Computed properties of Pd4Mg3Al (I4/mmm)

This crystal was modelled from Pd4Zn3Al (I4/mmm) by replacing Zn by Mg.

How was it computed?
Structure relaxed by r2SCAN in a DFT program. Relaxed separately: the hybrid HSE06 and PBEsol.

Computing times, on virtual CPUs of a shared AMD EPYC server
Method | k-points | One run
r2SCAN | 10×10×10 | 83 s on 1 CPU
PBEsol | 10×10×10 | 39 s on 1 CPU
r2SCAN+SOC | 10×10×10 | 80 s on 6 CPUs
HSE06 | 8×8×8 | 43 s on 8 CPUs
HISS+SOC | 8×8×8 | 3.4 min on 16 CPUs
One run is the wall time to compute the 8-atom cell from scratch, at fixed geometry with those k-points, plus any analysis of its bands, orbitals and charges, which differs between methods.

The resistivity is only the part that phonons cause in a perfect, ordered crystal, by the Boltzmann equation with harmonic phonons and no thermal expansion. In tests, half of 74 compounds measured 1.1 to 2 times r2SCAN's value, or 1.2 to 2.1 times PBEsol's, in part from their defects. A quarter measured more, carbides often several times as much, and a few about a third less than was computed. The mean over directions is the inverse of the mean conductivity, and is near a polycrystal's value. HSE06 tends to make a metal's bands too wide and its moments too large, so a GGA is often nearer to measurement. The density of states is a broadened average over interpolated bands, and can be 20% or more from the value at the Fermi level itself.

Where are the atoms?
Tetragonal, I4/mmm (No. 139), with a = 4.383 Å, c = 12.723 Å
Al 2b (0, 0, 1/2)
Mg 2a (0, 0, 0), 4e (0, 0, 0.2505)
Pd 8g (0, 1/2, 0.1194)

What does the calculation predict?
Property | Method and value
Formation energy (eV/atom) | r2SCAN gives −0.784, HSE06 gives −0.922, PBEsol gives −0.765
Volume per atom (Å³) | r2SCAN gives 15.27, HSE06 gives 15.37, PBEsol gives 15.11
Resistivity from phonons at 300 K (mean over directions), in μΩ cm | r2SCAN gives 5.79, PBEsol gives 5.97
Bulk modulus (GPa) | PBEsol gives 117
Density of states at E_F (states/eV per atom) | r2SCAN gives 0.39, HSE06 gives 0.32, PBEsol gives 0.41
Shear modulus (GPa) | PBEsol gives 30

It has no band gap in r2SCAN. It has none in HSE06 or HISS+SOC either.

What is known of its stability?
At 0 K, r2SCAN finds no imaginary vibration in a supercell of 216 atoms.